Relaxed structures: CuS2

In CuS2, one S atom in 16 was replaced by Se or Br. All runs used one cell of 24 atoms, in which the atoms and the lattice relaxed.

Se substituting for S in CuS2 (Pa-3), 1 in 16, relaxed in LDA (GPAW):
{"group": "R3", "cell": {"a": 8.031, "c": 19.68}, "sites": [["Cu", "3a", 0, 0, 0.4997], ["Cu", "3a", 0, 0, 0.9997], ["Cu", "9b", 0, 0.5, 0.4998], ["Cu", "9b", 0.1714, 0.3436, 0.3338], ["S", "3a", 0, 0, 0.1942], ["S", "3a", 0, 0, 0.6993], ["S", "3a", 0, 0, 0.8026], ["S", "9b", 0.0285, 0.765, 0.0661], ["S", "9b", 0.0289, 0.7649, 0.5657], ["S", "9b", 0.098, 0.4016, 0.1007], ["S", "9b", 0.0985, 0.4021, 0.6005], ["Se", "3a", 0, 0, 0.3048]]}

Br substituting for S in CuS2 (Pa-3), 1 in 16, relaxed in LDA (GPAW):
{"group": "R3", "cell": {"a": 8.064, "c": 19.653}, "sites": [["Br", "3a", 0, 0, 0.6966], ["Cu", "3a", 0, 0, 0.0014], ["Cu", "3a", 0, 0, 0.4999], ["Cu", "9b", 0.0219, 0.5093, 0.9981], ["Cu", "9b", 0.1662, 0.334, 0.8328], ["S", "3a", 0, 0, 0.1945], ["S", "3a", 0, 0, 0.2974], ["S", "3a", 0, 0, 0.8151], ["S", "9b", 0.0282, 0.2619, 0.5673], ["S", "9b", 0.0314, 0.2665, 0.0655], ["S", "9b", 0.098, 0.6944, 0.1006], ["S", "9b", 0.0993, 0.6963, 0.6007]]}
